PdPt3 (Pm-3m)

PdPt3 was modelled from Pd (Fm-3m) by replacing 75% of the Pd by Pt in an ordered pattern.

Method
VASP relaxed the cell in r2SCAN, with PBE PAW potentials (Pd, Pt), a 450 eV cutoff, Gaussian smearing of 0.1 eV. A copy was also relaxed with PBEsol (Quantum ESPRESSO) and the machine-learned potential SevenNet-l3i5.

Computing times, on virtual CPUs of a shared server
Method | k-points | One run
r2SCAN (VASP) | 11×11×11 | not given
r2SCAN (GPAW) | 11×11×11 | 3.3 min on 6 CPUs
PBEsol (Quantum ESPRESSO) | 11×11×11 | not given
rSCAN (VASP) | 11×11×11 | not given
SevenNet-l3i5 | n/a | under 1 s on 1 CPU
One run is the wall time to compute the 4-atom cell from scratch, at fixed geometry with those k-points, plus any analysis of its bands, orbitals and charges, which differs between methods.

The density of states is a broadened average over interpolated bands, and can be 20% or more from the value at the Fermi level itself. The orbitals' densities at the program's own Fermi level add up to more than the r2SCAN density of states. Two such values in three are over 10% too low, and some by half. A review of the runs doubts the density of states, as the average over energy may be far from the value at the Fermi level itself, and can even change the other way.

Structure
The crystal is cubic (Pm-3m). Its primitive cell in POSCAR format:
PdPt3
1.0
0 -3.9321 0
-3.9321 0 0
0 0 -3.9321
Pt Pd
3 1
Direct
0 0 0
0 0.5 0.5
0.5 0 0.5
0.5 0.5 0

Stability
At 0 K, PBEsol finds no imaginary vibration at the zone centre.

Properties
Property | r2SCAN | PBEsol | SevenNet-l3i5
Formation energy (eV/atom) | −0.031 | −0.025 | −0.028
Volume per atom (Å³) | 15.20 | 14.84 | 15.63
Bulk modulus (GPa) | n/a | 273 | 223
Density of states within 0.4 eV of E_F (states/eV per atom) | 1.45 | 1.49 | n/a
Shear modulus (GPa) | n/a | 72 | 59
Debye temperature from elasticity (K) | n/a | 265 | 240

It has no band gap in r2SCAN, and the states at the Fermi level are mainly Pt d and Pd d.